Relaxed structures: WCoPt

One point defect at a time was put into WCoPt: W-on-Co antisite; W-on-Pt antisite. The perfect cell has 27 atoms. Its lattice was held, and the atoms relaxed.

A neutral W-on-Co antisite in WCoPt (Imm2), 27-atom cell, relaxed in r2SCAN:
{"group": "Imm2", "cell": {"a": 8.107, "b": 11.107, "c": 8.181}, "sites": [["Co", "4c", 0.1765, 0.5, 0.4805], ["Co", "4d", 0, 0.334, 0.9825], ["Co", "8e", 0.1679, 0.1681, 0.4846], ["Pt", "2a", 0, 0, 0.6544], ["Pt", "4c", 0.1667, 0.5, 0.1556], ["Pt", "4d", 0, 0.3372, 0.6529], ["Pt", "8e", 0.1667, 0.1676, 0.1579], ["W", "2a", 0, 0, 0.342], ["W", "2a", 0, 0, 0.9971], ["W", "4c", 0.1674, 0.5, 0.8354], ["W", "4d", 0, 0.3346, 0.334], ["W", "8e", 0.1669, 0.1701, 0.8287]]}

A neutral W-on-Co antisite in WCoPt (Imm2), 27-atom cell, relaxed in PBEsol:
{"group": "Imm2", "cell": {"a": 8.077, "b": 11.097, "c": 8.124}, "sites": [["Co", "4c", 0.1755, 0.5, 0.4819], ["Co", "4d", 0, 0.3339, 0.9835], ["Co", "8e", 0.1675, 0.1679, 0.4856], ["Pt", "2a", 0, 0, 0.6544], ["Pt", "4c", 0.1666, 0.5, 0.1558], ["Pt", "4d", 0, 0.3369, 0.6531], ["Pt", "8e", 0.1668, 0.1674, 0.1577], ["W", "2a", 0, 0, 0.3409], ["W", "2a", 0, 0, 0.9966], ["W", "4c", 0.1671, 0.5, 0.8345], ["W", "4d", 0, 0.3345, 0.3331], ["W", "8e", 0.167, 0.1702, 0.828]]}

A neutral W-on-Pt antisite in WCoPt (Imm2), 27-atom cell, relaxed in r2SCAN:
{"group": "Imm2", "cell": {"a": 8.107, "b": 11.107, "c": 8.181}, "sites": [["Co", "2a", 0, 0, 0.6498], ["Co", "4c", 0.1645, 0.5, 0.1507], ["Co", "4d", 0, 0.3368, 0.6522], ["Co", "8e", 0.1598, 0.1614, 0.1533], ["Pt", "4c", 0.1719, 0.5, 0.8255], ["Pt", "4d", 0, 0.335, 0.3237], ["Pt", "8e", 0.1674, 0.1699, 0.8222], ["W", "2a", 0, 0, 0.3096], ["W", "2a", 0, 0, 0.981], ["W", "4c", 0.1695, 0.5, 0.5018], ["W", "4d", 0, 0.3348, 0.0015], ["W", "8e", 0.1635, 0.1679, 0.5019]]}

A neutral W-on-Pt antisite in WCoPt (Imm2), 27-atom cell, relaxed in PBEsol:
{"group": "Imm2", "cell": {"a": 8.077, "b": 11.097, "c": 8.124}, "sites": [["Co", "2a", 0, 0, 0.6503], ["Co", "4c", 0.1656, 0.5, 0.1517], ["Co", "4d", 0, 0.3365, 0.6532], ["Co", "8e", 0.1605, 0.1617, 0.154], ["Pt", "4c", 0.1719, 0.5, 0.825], ["Pt", "4d", 0, 0.3345, 0.3235], ["Pt", "8e", 0.1673, 0.1696, 0.8223], ["W", "2a", 0, 0, 0.3101], ["W", "2a", 0, 0, 0.9817], ["W", "4c", 0.1687, 0.5, 0.5003], ["W", "4d", 0, 0.3348, 0.0003], ["W", "8e", 0.1642, 0.1678, 0.5013]]}
